Tetragonal Ta8Li from first principles

This crystal was modelled from Ta8Zn (I4/mmm) by replacing Zn by Li.

How was it computed?
VASP relaxed the cell in r2SCAN, with PBE PAW potentials (Li_sv, Ta_pv), a 520 eV cutoff, Gaussian smearing of 0.1 eV. A copy was also relaxed with PBEsol (GPAW) and the machine-learned potential PET-OMAD-S.

Computing times, on virtual CPUs of a shared Intel Xeon server
Method | k-points | One run
r2SCAN (VASP) | 9×9×9 | not given
PBEsol (GPAW) | 9×9×9 | 4.1 min on 8 CPUs
PET-OMAD-S | n/a | under 1 s on 1 CPU
One run is the wall time to compute the 9-atom cell from scratch, at fixed geometry with those k-points, plus any analysis of its bands, orbitals and charges, which differs between methods.

The density of states is a broadened average over interpolated bands, and can be 20% or more from the value at the Fermi level itself.

Where are the atoms?
The crystal is tetragonal, I4/mmm (No. 139), with a = 9.654 Å, c = 3.419 Å. Its sites are Li 2a (0, 0, 0); Ta 8h (0.335, 0.335, 0), 8i (0, 0.331, 0).

What does the calculation predict?
Property | Method and value
Formation energy (eV/atom) | r2SCAN gives 0.174, PBEsol gives 0.177, PET-OMAD-S gives 0.157
Volume per atom (Å³) | r2SCAN gives 17.70, PBEsol gives 17.34, PET-OMAD-S gives 17.15
Bulk modulus (GPa) | PET-OMAD-S gives 164
Density of states at E_F (states/eV per atom) | r2SCAN gives 1.01, PBEsol gives 1.06

It has no band gap in r2SCAN, and the states at the Fermi level are mainly Ta d.

What is known of its stability?
At 0 K, PET-OMAD-S finds no imaginary vibration in a supercell of 18 atoms. In r2SCAN it is unstable against its elements.